Relaxed structures: Ga2Se2Te

In a sheet of Ga2Se2Te, every Ga atom was replaced by Sc or Bi. Each began in the structure of Ga2Se2Te, and the atoms and the in-plane lattice relaxed within its symmetry.

A sheet of Ga2Se2Te, unstable to distortion according to a learned potential, relaxed in LDA (GPAW):
5
Lattice="3.7183 0 0 -1.8591 3.2201 0 0 0 19.5439" pbc="T T F"
Se 1.859 1.073 6.555
Ga 0 2.147 7.784
Te 0 0 9.772
Ga 1.859 1.073 11.76
Se 0 2.147 12.989

A sheet of Sc2Se2Te, relaxed in LDA (GPAW):
5
Lattice="3.8889 0 0 -1.9444 3.3679 0 0 0 19.8622" pbc="T T F"
Se 1.944 1.123 6.742
Sc 0 2.245 7.992
Te 0 0 9.931
Sc 1.944 1.123 11.87
Se 0 2.245 13.12

A sheet of Bi2Se2Te, relaxed in LDA (GPAW):
5
Lattice="4.154 0 0 -2.077 3.5975 0 0 0 20.5609" pbc="T T F"
Se 2.077 1.199 6.679
Bi 0 2.398 8.184
Te 0 0 10.28
Bi 2.077 1.199 12.377
Se 0 2.398 13.882

A sheet of Sc2Se2Te, held on the lattice of Ga2Se2Te, relaxed in LDA (GPAW):
5
Lattice="3.718 0 0 -1.859 3.2199 0 0 0 19.5439" pbc="T T F"
Se 1.859 1.073 6.43
Sc 0 2.147 7.784
Te 0 0 9.772
Sc 1.859 1.073 11.76
Se 0 2.147 13.114
